Relaxed structures: SrS

In SrS, a fraction x of the S atoms was replaced by Te. Every composition used one cell of 8 atoms with 4 of these sites, and the atoms and the lattice relaxed.

SrS (Fm-3m), relaxed in r2SCAN (VASP):
{"group": "Fm-3m", "cell": {"a": 6.047}, "sites": [["S", "4b", 0, 0, 0.5], ["Sr", "4a", 0, 0, 0]]}

SrS (Fm-3m), relaxed in vdW-DF3-opt1 (Quantum ESPRESSO):
{"group": "Fm-3m", "cell": {"a": 5.974}, "sites": [["S", "4b", 0, 0, 0.5], ["Sr", "4a", 0, 0, 0]]}

Sr4TeS3 (Pm-3m), relaxed in r2SCAN (VASP):
{"group": "Pm-3m", "cell": {"a": 6.242}, "sites": [["S", "3d", 0, 0, 0.5], ["Sr", "1a", 0, 0, 0], ["Sr", "3c", 0, 0.5, 0.5], ["Te", "1b", 0.5, 0.5, 0.5]]}

Sr4TeS3 (Pm-3m), relaxed in vdW-DF3-opt1 (Quantum ESPRESSO):
{"group": "Pm-3m", "cell": {"a": 6.158}, "sites": [["S", "3d", 0, 0, 0.5], ["Sr", "1a", 0, 0, 0], ["Sr", "3c", 0, 0.5, 0.5], ["Te", "1b", 0.5, 0.5, 0.5]]}

Sr2TeS (P4/mmm), relaxed in r2SCAN (VASP):
{"group": "P4/mmm", "cell": {"a": 4.536, "c": 6.418}, "sites": [["S", "1c", 0.5, 0.5, 0], ["Sr", "1a", 0, 0, 0], ["Sr", "1d", 0.5, 0.5, 0.5], ["Te", "1b", 0, 0, 0.5]]}

Sr4Te3S (Pm-3m), relaxed in r2SCAN (VASP):
{"group": "Pm-3m", "cell": {"a": 6.571}, "sites": [["S", "1a", 0, 0, 0], ["Sr", "1b", 0.5, 0.5, 0.5], ["Sr", "3d", 0, 0, 0.5], ["Te", "3c", 0, 0.5, 0.5]]}

Sr4Te3S (Pm-3m), relaxed in vdW-DF3-opt1 (Quantum ESPRESSO):
{"group": "Pm-3m", "cell": {"a": 6.467}, "sites": [["S", "1a", 0, 0, 0], ["Sr", "1b", 0.5, 0.5, 0.5], ["Sr", "3d", 0, 0, 0.5], ["Te", "3c", 0, 0.5, 0.5]]}

SrTe (Fm-3m), relaxed in r2SCAN (VASP):
{"group": "Fm-3m", "cell": {"a": 6.71}, "sites": [["Sr", "4a", 0, 0, 0], ["Te", "4b", 0, 0, 0.5]]}

SrTe (Fm-3m), relaxed in vdW-DF3-opt1 (Quantum ESPRESSO):
{"group": "Fm-3m", "cell": {"a": 6.597}, "sites": [["Sr", "4a", 0, 0, 0], ["Te", "4b", 0, 0, 0.5]]}
